Rh3Co2Ru2Ti (Pmm2)

Rh3Co2Ru2Ti was derived from Rh3Co4Ni (Pmm2; itself made from Co by substitution) by replacing Ni by Ti, then replacing 50% of the Co by Ru in an ordered pattern.

We optimised the atoms and lattice with plane-wave PBEsol in GPAW, keeping the symmetry. We then ran r2SCAN (VASP) and MS0 (VASP) on the result. For comparison we relaxed it with the machine-learned potential PET-OMat-S.

Computing times, on virtual CPUs of a shared Intel Xeon server
Method | k-points | One run
PBEsol (GPAW) | 14×9×4 | 6.5 min on 8 CPUs
r2SCAN (VASP) | 14×9×4 | not given
MS0 (VASP) | 14×9×4 | not given
PET-OMat-S | n/a | under 1 s on 1 CPU
One run is the wall time to compute the 8-atom cell from scratch, at fixed geometry with those k-points, plus any analysis of its bands, orbitals and charges, which differs between methods.

MS0 is the first meta-GGA “made simple”. The density of states is a broadened average over interpolated bands, and can be 20% or more from the value at the Fermi level itself. The spins were started parallel, and another order may lie lower.

The crystal is orthorhombic (Pmm2). Its primitive cell in fractional coordinates:
a, b, c = 2.702, 4.198, 9.179 Å; α, β, γ = 90°, 90°, 90°
Co 0 0.5 0.8467
Co 0.5 0.5 0.0772
Ru 0 0 0.6705
Ru 0 0 0.1603
Ti 0.5 0.5 0.5889
Rh 0.5 0 0.9138
Rh 0 0.5 0.3274
Rh 0.5 0 0.4152

At 0 K, PET-OMat-S finds no imaginary vibration in a supercell of 64 atoms. Its PBEsol energy of mixing from Rh3Co4Ti and Rh3Ru4Ti in the Pmm2 structure is +36 meV/atom.

Property | Method and value
Formation energy (eV/atom) | PBEsol gives −0.096, PET-OMat-S gives −0.091
Spin moment per atom (μB) | PBEsol gives 0.41, r2SCAN gives 0.54, MS0 gives 0.47
Volume per atom (Å³) | PBEsol gives 13.02, PET-OMat-S gives 13.46
Bulk modulus (GPa) | PET-OMat-S gives 209
Density of states within 0.4 eV of E_F (states/eV per atom) | PBEsol gives 1.14, r2SCAN gives 0.92, MS0 gives 0.91

It has no band gap in PBEsol, and the states at the Fermi level are mainly Rh d, Co d and Ru d.